Relaxed structures: CsFeF4

In CsFeF4, one Cs atom in 4 (site 2 of 2) was replaced by Rb, Ba or Ra. All runs used one cell of 24 atoms, in which the atoms and the lattice relaxed.

CsFeF4 (P4/nmm), spin-polarized, not the ground state, relaxed in GAM (VASP):
{"group": "P4/nmm", "origin": 2, "cell": {"a": 7.972, "c": 6.601}, "sites": [["Cs", "2a", 0.25, 0.75, 0], ["Cs", "2c", 0.25, 0.25, 0.9447], ["F", "8i", 0.003, 0.75, 0.4472], ["F", "8j", 0.0321, 0.0321, 0.2183], ["Fe", "4e", 0, 0, 0.5]]}

CsFeF4 (P4/nmm), spin-polarized, not the ground state, relaxed in WC (SIESTA):
{"group": "P4/nmm", "origin": 2, "cell": {"a": 7.828, "c": 6.367}, "sites": [["Cs", "2a", 0.25, 0.75, 0], ["Cs", "2c", 0.25, 0.25, 0.9377], ["F", "8i", 0.0053, 0.75, 0.4354], ["F", "8j", 0.0372, 0.0372, 0.2133], ["Fe", "4e", 0, 0, 0.5]]}

Rb substituting for Cs (site 2 of 2) in CsFeF4 (P4/nmm), 1 in 4, spin-polarized, not the ground state, relaxed in r2SCAN (VASP):
{"group": "P4mm", "cell": {"a": 7.775, "c": 6.405}, "sites": [["Cs", "1a", 0, 0, 0.9414], ["Cs", "2c", 0, 0.5, 0.0012], ["F", "4d", 0.2142, 0.2142, 0.2161], ["F", "4d", 0.2914, 0.2914, 0.7849], ["F", "4e", 0, 0.2559, 0.561], ["F", "4f", 0.2467, 0.5, 0.4367], ["Fe", "4d", 0.251, 0.251, 0.5011], ["Rb", "1b", 0.5, 0.5, 0.0569]]}

Rb substituting for Cs (site 2 of 2) in CsFeF4 (P4/nmm), 1 in 4, spin-polarized, not the ground state, relaxed in PBEsol (VASP):
{"group": "P4mm", "cell": {"a": 7.785, "c": 6.353}, "sites": [["Cs", "1a", 0, 0, 0.9413], ["Cs", "2c", 0, 0.5, 0.0013], ["F", "4d", 0.211, 0.211, 0.215], ["F", "4d", 0.294, 0.294, 0.786], ["F", "4e", 0, 0.2568, 0.5675], ["F", "4f", 0.2461, 0.5, 0.4304], ["Fe", "4d", 0.251, 0.251, 0.5011], ["Rb", "1b", 0.5, 0.5, 0.0556]]}

Rb substituting for Cs (site 2 of 2) in CsFeF4 (P4/nmm), 1 in 4, spin-polarized, not the ground state, relaxed in GAM (VASP):
{"group": "P4mm", "cell": {"a": 7.933, "c": 6.499}, "sites": [["Cs", "1a", 0, 0, 0.9438], ["Cs", "2c", 0, 0.5, 0.0018], ["F", "4d", 0.2134, 0.2134, 0.2178], ["F", "4d", 0.292, 0.292, 0.7834], ["F", "4e", 0, 0.2558, 0.563], ["F", "4f", 0.2469, 0.5, 0.4349], ["Fe", "4d", 0.2511, 0.2511, 0.501], ["Rb", "1b", 0.5, 0.5, 0.0522]]}

Ba substituting for Cs (site 2 of 2) in CsFeF4 (P4/nmm), 1 in 4, spin-polarized, not the ground state, relaxed in r2SCAN (VASP):
{"group": "P4mm", "cell": {"a": 7.817, "c": 6.196}, "sites": [["Ba", "1b", 0.5, 0.5, 0.0651], ["Cs", "1a", 0, 0, 0.9448], ["Cs", "2c", 0, 0.5, 0.0009], ["F", "4d", 0.216, 0.216, 0.2065], ["F", "4d", 0.3085, 0.3085, 0.7944], ["F", "4e", 0, 0.26, 0.5722], ["F", "4f", 0.2525, 0.5, 0.42], ["Fe", "4d", 0.2511, 0.2511, 0.504]]}

Ba substituting for Cs (site 2 of 2) in CsFeF4 (P4/nmm), 1 in 4, spin-polarized, not the ground state, relaxed in PBEsol (VASP):
{"group": "P4mm", "cell": {"a": 7.82, "c": 6.128}, "sites": [["Ba", "1b", 0.5, 0.5, 0.0666], ["Cs", "1a", 0, 0, 0.9446], ["Cs", "2c", 0, 0.5, 0.0011], ["F", "4d", 0.212, 0.212, 0.206], ["F", "4d", 0.3111, 0.3111, 0.7958], ["F", "4e", 0, 0.2619, 0.5783], ["F", "4f", 0.2529, 0.5, 0.4123], ["Fe", "4d", 0.251, 0.251, 0.5043]]}

Ba substituting for Cs (site 2 of 2) in CsFeF4 (P4/nmm), 1 in 4, spin-polarized, not the ground state, relaxed in GAM (VASP):
{"group": "P4mm", "cell": {"a": 7.992, "c": 6.257}, "sites": [["Ba", "1b", 0.5, 0.5, 0.0593], ["Cs", "1a", 0, 0, 0.9473], ["Cs", "2c", 0, 0.5, 0.0019], ["F", "4d", 0.2129, 0.2129, 0.209], ["F", "4d", 0.3098, 0.3098, 0.7936], ["F", "4e", 0, 0.2606, 0.5765], ["F", "4f", 0.2532, 0.5, 0.4146], ["Fe", "4d", 0.2511, 0.2511, 0.5037]]}

Ba substituting for Cs (site 2 of 2) in CsFeF4 (P4/nmm), 1 in 4, spin-polarized, not the ground state, relaxed in WC (SIESTA):
{"group": "P4mm", "cell": {"a": 7.827, "c": 6.097}, "sites": [["Ba", "1b", 0.5, 0.5, 0.0711], ["Cs", "1a", 0, 0, 0.9418], ["Cs", "2c", 0, 0.5, 0.0021], ["F", "4d", 0.2121, 0.2121, 0.2044], ["F", "4d", 0.3103, 0.3103, 0.7972], ["F", "4e", 0, 0.2627, 0.5806], ["F", "4f", 0.2526, 0.5, 0.4092], ["Fe", "4d", 0.2508, 0.2508, 0.5043]]}

Ra substituting for Cs (site 2 of 2) in CsFeF4 (P4/nmm), 1 in 4, spin-polarized, not the ground state, relaxed in r2SCAN (VASP):
{"group": "P4mm", "cell": {"a": 7.833, "c": 6.265}, "sites": [["Cs", "1a", 0, 0, 0.9458], ["Cs", "2c", 0, 0.5, 0.9979], ["F", "4d", 0.2191, 0.2191, 0.2063], ["F", "4d", 0.3035, 0.3035, 0.7925], ["F", "4e", 0, 0.2573, 0.568], ["F", "4f", 0.2507, 0.5, 0.4273], ["Fe", "4d", 0.2503, 0.2503, 0.5031], ["Ra", "1b", 0.5, 0.5, 0.0691]]}

Ra substituting for Cs (site 2 of 2) in CsFeF4 (P4/nmm), 1 in 4, spin-polarized, not the ground state, relaxed in PBEsol (VASP):
{"group": "P4mm", "cell": {"a": 7.834, "c": 6.197}, "sites": [["Cs", "1a", 0, 0, 0.946], ["Cs", "2c", 0, 0.5, 0.998], ["F", "4d", 0.2156, 0.2156, 0.2053], ["F", "4d", 0.3065, 0.3065, 0.7935], ["F", "4e", 0, 0.2589, 0.5747], ["F", "4f", 0.2501, 0.5, 0.4196], ["Fe", "4d", 0.2501, 0.2501, 0.5035], ["Ra", "1b", 0.5, 0.5, 0.0715]]}

Ra substituting for Cs (site 2 of 2) in CsFeF4 (P4/nmm), 1 in 4, spin-polarized, not the ground state, relaxed in GAM (VASP):
{"group": "P4mm", "cell": {"a": 8.005, "c": 6.331}, "sites": [["Cs", "1a", 0, 0, 0.9494], ["Cs", "2c", 0, 0.5, 0.9976], ["F", "4d", 0.2163, 0.2163, 0.2086], ["F", "4d", 0.3048, 0.3048, 0.7915], ["F", "4e", 0, 0.2579, 0.5721], ["F", "4f", 0.2512, 0.5, 0.4223], ["Fe", "4d", 0.2501, 0.2501, 0.503], ["Ra", "1b", 0.5, 0.5, 0.065]]}
